Relaxed structures: Nb3W5

One point defect at a time was put into Nb3W5: W-on-Nb antisite; C interstitial. The perfect cell has 32 atoms. Its lattice was held, and the atoms relaxed.

Nb3W5 (Im-3m), relaxed in r2SCAN+D3(BJ):
{"group": "Im-3m", "cell": {"a": 6.395}, "sites": [["Nb", "6b", 0, 0, 0.5], ["W", "2a", 0, 0, 0], ["W", "8c", 0.25, 0.25, 0.25]]}

A neutral W-on-Nb antisite in Nb3W5 (Im-3m), 32-atom cell, relaxed in r2SCAN:
{"group": "I4/mmm", "cell": {"a": 9.082, "c": 12.843}, "sites": [["Nb", "2a", 0, 0, 0], ["Nb", "4d", 0, 0.5, 0.25], ["Nb", "8f", 0.25, 0.25, 0.25], ["Nb", "8h", 0.2496, 0.2496, 0.5], ["W", "2b", 0, 0, 0.5], ["W", "4c", 0, 0.5, 0], ["W", "4e", 0, 0, 0.2504], ["W", "16n", 0, 0.2483, 0.3759], ["W", "16n", 0, 0.2504, 0.1252]]}

A neutral W-on-Nb antisite in Nb3W5 (Im-3m), 32-atom cell, relaxed in PBEsol:
{"group": "I4/mmm", "cell": {"a": 9.026, "c": 12.765}, "sites": [["Nb", "2a", 0, 0, 0], ["Nb", "4d", 0, 0.5, 0.25], ["Nb", "8f", 0.25, 0.25, 0.25], ["Nb", "8h", 0.2496, 0.2496, 0.5], ["W", "2b", 0, 0, 0.5], ["W", "4c", 0, 0.5, 0], ["W", "4e", 0, 0, 0.2504], ["W", "16n", 0, 0.2485, 0.3758], ["W", "16n", 0, 0.2503, 0.1252]]}

A neutral W-on-Nb antisite in Nb3W5 (Im-3m), 32-atom cell, relaxed in r2SCAN+D3(BJ):
{"group": "I4/mmm", "cell": {"a": 9.044, "c": 12.79}, "sites": [["Nb", "2a", 0, 0, 0], ["Nb", "4d", 0, 0.5, 0.25], ["Nb", "8f", 0.25, 0.25, 0.25], ["Nb", "8h", 0.2497, 0.2497, 0.5], ["W", "2b", 0, 0, 0.5], ["W", "4c", 0, 0.5, 0], ["W", "4e", 0, 0, 0.2504], ["W", "16n", 0, 0.2484, 0.3759], ["W", "16n", 0, 0.2504, 0.1252]]}

A neutral C interstitial in Nb3W5 (Im-3m), 32-atom cell, relaxed in r2SCAN:
{"group": "Imm2", "cell": {"a": 9.082, "b": 12.843, "c": 9.082}, "sites": [["C", "2a", 0, 0, 0.2506], ["Nb", "2a", 0, 0, 0.0007], ["Nb", "2b", 0, 0.5, 0.994], ["Nb", "4c", 0.2465, 0, 0.246], ["Nb", "4c", 0.2479, 0, 0.7461], ["Nb", "4d", 0, 0.2534, 0.5001], ["Nb", "8e", 0.2455, 0.2467, 0.7461], ["W", "2a", 0, 0, 0.4925], ["W", "2b", 0, 0.5, 0.498], ["W", "4d", 0, 0.1242, 0.7463], ["W", "4d", 0, 0.1501, 0.2449], ["W", "4d", 0, 0.2534, 0.992], ["W", "4d", 0, 0.3756, 0.7461], ["W", "4d", 0, 0.3789, 0.2463], ["W", "8e", 0.2493, 0.1254, 0.4953], ["W", "8e", 0.2494, 0.1253, 0.997]]}

A neutral C interstitial in Nb3W5 (Im-3m), 32-atom cell, relaxed in PBEsol:
{"group": "Imm2", "cell": {"a": 9.026, "b": 12.765, "c": 9.026}, "sites": [["C", "2a", 0, 0, 0.2505], ["Nb", "2a", 0, 0, 0.0013], ["Nb", "2b", 0, 0.5, 0.9938], ["Nb", "4c", 0.246, 0, 0.2461], ["Nb", "4c", 0.2477, 0, 0.7461], ["Nb", "4d", 0, 0.2535, 0.5002], ["Nb", "8e", 0.2453, 0.2466, 0.7461], ["W", "2a", 0, 0, 0.4921], ["W", "2b", 0, 0.5, 0.4982], ["W", "4d", 0, 0.1242, 0.7464], ["W", "4d", 0, 0.1508, 0.245], ["W", "4d", 0, 0.2535, 0.9917], ["W", "4d", 0, 0.3756, 0.7461], ["W", "4d", 0, 0.379, 0.2462], ["W", "8e", 0.2492, 0.1255, 0.4953], ["W", "8e", 0.2493, 0.1254, 0.997]]}

A neutral C interstitial in Nb3W5 (Im-3m), 32-atom cell, relaxed in r2SCAN+D3(BJ):
{"group": "Imm2", "cell": {"a": 9.044, "b": 12.79, "c": 9.044}, "sites": [["C", "2a", 0, 0, 0.2506], ["Nb", "2a", 0, 0, 0.0007], ["Nb", "2b", 0, 0.5, 0.994], ["Nb", "4c", 0.2466, 0, 0.246], ["Nb", "4c", 0.2478, 0, 0.7461], ["Nb", "4d", 0, 0.2534, 0.5002], ["Nb", "8e", 0.2454, 0.2467, 0.7461], ["W", "2a", 0, 0, 0.4926], ["W", "2b", 0, 0.5, 0.498], ["W", "4d", 0, 0.1242, 0.7463], ["W", "4d", 0, 0.1503, 0.245], ["W", "4d", 0, 0.2535, 0.9919], ["W", "4d", 0, 0.3756, 0.7461], ["W", "4d", 0, 0.3789, 0.2463], ["W", "8e", 0.2492, 0.1254, 0.4952], ["W", "8e", 0.2493, 0.1253, 0.997]]}
